Relaxed structures: ScAgGe

In ScAgGe, one Ge atom in 18 (next to 6 Ag and 3 Sc) was replaced by Al or Ga. All runs used one cell of 54 atoms, in which the atoms and the lattice relaxed.

Al substituting for Ge (next to 6 Ag and 3 Sc) in ScAgGe (P31m), 1 in 18, relaxed in r2SCAN:
{"group": "R3m", "cell": {"a": 11.94, "c": 24.127}, "sites": [["Ag", "9b", 0.0841, 0.1681, 0.9141], ["Ag", "9b", 0.0842, 0.1683, 0.7525], ["Ag", "9b", 0.0843, 0.1687, 0.5843], ["Ag", "9b", 0.0844, 0.1688, 0.4163], ["Ag", "9b", 0.0845, 0.1689, 0.0831], ["Ag", "9b", 0.0847, 0.1694, 0.2495], ["Al", "3a", 0, 0, 0.8333], ["Ge", "3a", 0, 0, 0.1663], ["Ge", "3a", 0, 0, 0.3329], ["Ge", "3a", 0, 0, 0.5004], ["Ge", "3a", 0, 0, 0.6682], ["Ge", "3a", 0, 0, 0.9988], ["Ge", "18c", 0.0001, 0.3337, 0.9171], ["Ge", "18c", 0.0002, 0.333, 0.0829], ["Sc", "9b", 0.1914, 0.3828, 0.5], ["Sc", "9b", 0.193, 0.386, 0.8332], ["Sc", "9b", 0.194, 0.3881, 0.1668], ["Sc", "9b", 0.1947, 0.3895, 0.3339], ["Sc", "9b", 0.1948, 0.3895, 0.9998], ["Sc", "9b", 0.1949, 0.3899, 0.6664]]}

Al substituting for Ge (next to 6 Ag and 3 Sc) in ScAgGe (P31m), 1 in 18, relaxed in PBEsol:
{"group": "R3m", "cell": {"a": 11.809, "c": 23.966}, "sites": [["Ag", "9b", 0.0838, 0.1676, 0.9148], ["Ag", "9b", 0.0839, 0.1678, 0.7519], ["Ag", "9b", 0.0841, 0.1683, 0.5842], ["Ag", "9b", 0.0842, 0.1683, 0.4163], ["Ag", "9b", 0.0842, 0.1685, 0.0831], ["Ag", "9b", 0.0844, 0.1688, 0.2496], ["Al", "3a", 0, 0, 0.8333], ["Ge", "3a", 0, 0, 0.1664], ["Ge", "3a", 0, 0, 0.3329], ["Ge", "3a", 0, 0, 0.5003], ["Ge", "3a", 0, 0, 0.6679], ["Ge", "3a", 0, 0, 0.9991], ["Ge", "18c", 0, 0.3331, 0.2503], ["Ge", "18c", 0.0001, 0.333, 0.083], ["Sc", "9b", 0.1908, 0.3816, 0.5], ["Sc", "9b", 0.1927, 0.3854, 0.8333], ["Sc", "9b", 0.1935, 0.3871, 0.1668], ["Sc", "9b", 0.1939, 0.3878, 0.3337], ["Sc", "9b", 0.194, 0.3881, 0.9998], ["Sc", "9b", 0.1941, 0.3882, 0.6665]]}

Ga substituting for Ge (next to 6 Ag and 3 Sc) in ScAgGe (P31m), 1 in 18, relaxed in r2SCAN:
{"group": "R3m", "cell": {"a": 11.943, "c": 24.1}, "sites": [["Ag", "9b", 0.0845, 0.169, 0.9149], ["Ag", "9b", 0.0845, 0.1691, 0.5838], ["Ag", "9b", 0.0845, 0.1691, 0.0831], ["Ag", "9b", 0.0846, 0.1692, 0.7516], ["Ag", "9b", 0.0846, 0.1693, 0.4166], ["Ag", "9b", 0.0847, 0.1695, 0.2497], ["Ga", "3a", 0, 0, 0.8333], ["Ge", "3a", 0, 0, 0.1664], ["Ge", "3a", 0, 0, 0.3331], ["Ge", "3a", 0, 0, 0.5002], ["Ge", "3a", 0, 0, 0.6678], ["Ge", "3a", 0, 0, 0.999], ["Ge", "18c", 0, 0.3336, 0.917], ["Ge", "18c", 0.0002, 0.3337, 0.7497], ["Sc", "9b", 0.1935, 0.3871, 0.8333], ["Sc", "9b", 0.1936, 0.3872, 0.5], ["Sc", "9b", 0.1944, 0.3887, 0.1668], ["Sc", "9b", 0.1948, 0.3895, 0.9999], ["Sc", "9b", 0.1948, 0.3896, 0.3337], ["Sc", "9b", 0.1949, 0.3897, 0.6665]]}

Ga substituting for Ge (next to 6 Ag and 3 Sc) in ScAgGe (P31m), 1 in 18, relaxed in PBEsol:
{"group": "R3m", "cell": {"a": 11.81, "c": 23.939}, "sites": [["Ag", "9b", 0.0842, 0.1684, 0.9154], ["Ag", "9b", 0.0842, 0.1685, 0.7512], ["Ag", "9b", 0.0843, 0.1686, 0.0832], ["Ag", "9b", 0.0843, 0.1686, 0.5838], ["Ag", "9b", 0.0844, 0.1687, 0.4166], ["Ag", "9b", 0.0844, 0.1689, 0.2498], ["Ga", "3a", 0, 0, 0.8333], ["Ge", "3a", 0, 0, 0.1665], ["Ge", "3a", 0, 0, 0.3332], ["Ge", "3a", 0, 0, 0.5002], ["Ge", "3a", 0, 0, 0.6675], ["Ge", "3a", 0, 0, 0.9993], ["Ge", "18c", 0.0001, 0.3332, 0.2502], ["Ge", "18c", 0.0001, 0.3331, 0.0831], ["Sc", "9b", 0.1929, 0.3858, 0.5], ["Sc", "9b", 0.1931, 0.3862, 0.8333], ["Sc", "9b", 0.1938, 0.3876, 0.1667], ["Sc", "9b", 0.194, 0.388, 0.9999], ["Sc", "9b", 0.194, 0.388, 0.3336], ["Sc", "9b", 0.194, 0.388, 0.6665]]}
